Relaxed structures: ThCoSi3

In ThCoSi3, one Si atom in 15 (5-fold site) was replaced by Al, Ga or As. All runs used one cell of 25 atoms, in which the atoms and the lattice relaxed.

ThCoSi3 (I4mm), relaxed in r2SCAN:
{"group": "I4mm", "cell": {"a": 4.159, "c": 9.438}, "sites": [["Co", "2a", 0, 0, 0.3361], ["Si", "2a", 0, 0, 0.5766], ["Si", "4b", 0, 0.5, 0.2377], ["Th", "2a", 0, 0, 0.9968]]}

ThCoSi3 (I4mm), relaxed in PBEsol:
{"group": "I4mm", "cell": {"a": 4.134, "c": 9.381}, "sites": [["Co", "2a", 0, 0, 0.3369], ["Si", "2a", 0, 0, 0.5766], ["Si", "4b", 0, 0.5, 0.238], ["Th", "2a", 0, 0, 0.9956]]}

Al substituting for Si (5-fold site) in ThCoSi3 (I4mm), 1 in 15, relaxed in r2SCAN:
{"group": "I4", "cell": {"a": 9.328, "c": 9.459}, "sites": [["Al", "2a", 0, 0, 0.9834], ["Co", "2a", 0, 0, 0.7323], ["Co", "8c", 0.1011, 0.6969, 0.2368], ["Si", "4b", 0, 0.5, 0.1368], ["Si", "8c", 0.0988, 0.1993, 0.6373], ["Si", "8c", 0.099, 0.701, 0.4755], ["Si", "8c", 0.1038, 0.2072, 0.1392], ["Th", "2a", 0, 0, 0.3922], ["Th", "8c", 0.1003, 0.6982, 0.8971]]}

Al substituting for Si (5-fold site) in ThCoSi3 (I4mm), 1 in 15, relaxed in PBEsol:
{"group": "I4", "cell": {"a": 9.271, "c": 9.404}, "sites": [["Al", "2a", 0, 0, 0.9824], ["Co", "2a", 0, 0, 0.733], ["Co", "8c", 0.1009, 0.6972, 0.2373], ["Si", "4b", 0, 0.5, 0.137], ["Si", "8c", 0.0989, 0.1995, 0.6377], ["Si", "8c", 0.0992, 0.7011, 0.4755], ["Si", "8c", 0.1035, 0.2065, 0.1396], ["Th", "2a", 0, 0, 0.3916], ["Th", "8c", 0.1004, 0.6978, 0.8958]]}

Ga substituting for Si (5-fold site) in ThCoSi3 (I4mm), 1 in 15, relaxed in r2SCAN:
{"group": "I4", "cell": {"a": 9.319, "c": 9.471}, "sites": [["Co", "2a", 0, 0, 0.7297], ["Co", "8c", 0.1009, 0.6977, 0.2368], ["Ga", "2a", 0, 0, 0.9797], ["Si", "4b", 0, 0.5, 0.1374], ["Si", "8c", 0.0994, 0.1997, 0.637], ["Si", "8c", 0.0994, 0.7004, 0.4757], ["Si", "8c", 0.1032, 0.2063, 0.1397], ["Th", "2a", 0, 0, 0.394], ["Th", "8c", 0.1001, 0.6988, 0.8975]]}

Ga substituting for Si (5-fold site) in ThCoSi3 (I4mm), 1 in 15, relaxed in PBEsol:
{"group": "I4", "cell": {"a": 9.261, "c": 9.413}, "sites": [["Co", "2a", 0, 0, 0.7308], ["Co", "8c", 0.1008, 0.698, 0.2374], ["Ga", "2a", 0, 0, 0.9796], ["Si", "4b", 0, 0.5, 0.1375], ["Si", "8c", 0.0994, 0.1999, 0.6373], ["Si", "8c", 0.0996, 0.7004, 0.4757], ["Si", "8c", 0.1029, 0.2055, 0.14], ["Th", "2a", 0, 0, 0.3932], ["Th", "8c", 0.1001, 0.6987, 0.8961]]}

As substituting for Si (5-fold site) in ThCoSi3 (I4mm), 1 in 15, relaxed in r2SCAN:
{"group": "I4", "cell": {"a": 9.315, "c": 9.502}, "sites": [["As", "2a", 0, 0, 0.9708], ["Co", "2a", 0, 0, 0.7275], ["Co", "8c", 0.1002, 0.7003, 0.2349], ["Si", "4b", 0, 0.5, 0.1392], ["Si", "8c", 0.0994, 0.7005, 0.4748], ["Si", "8c", 0.101, 0.1988, 0.636], ["Si", "8c", 0.1075, 0.215, 0.1434], ["Th", "2a", 0, 0, 0.3921], ["Th", "8c", 0.097, 0.7014, 0.8999]]}

As substituting for Si (5-fold site) in ThCoSi3 (I4mm), 1 in 15, relaxed in PBEsol:
{"group": "I4", "cell": {"a": 9.254, "c": 9.434}, "sites": [["As", "2a", 0, 0, 0.9734], ["Co", "2a", 0, 0, 0.7302], ["Co", "8c", 0.0999, 0.7005, 0.2356], ["Si", "4b", 0, 0.5, 0.1391], ["Si", "8c", 0.0996, 0.7004, 0.4747], ["Si", "8c", 0.1006, 0.1994, 0.6368], ["Si", "8c", 0.1061, 0.212, 0.1426], ["Th", "2a", 0, 0, 0.3924], ["Th", "8c", 0.0976, 0.701, 0.898]]}
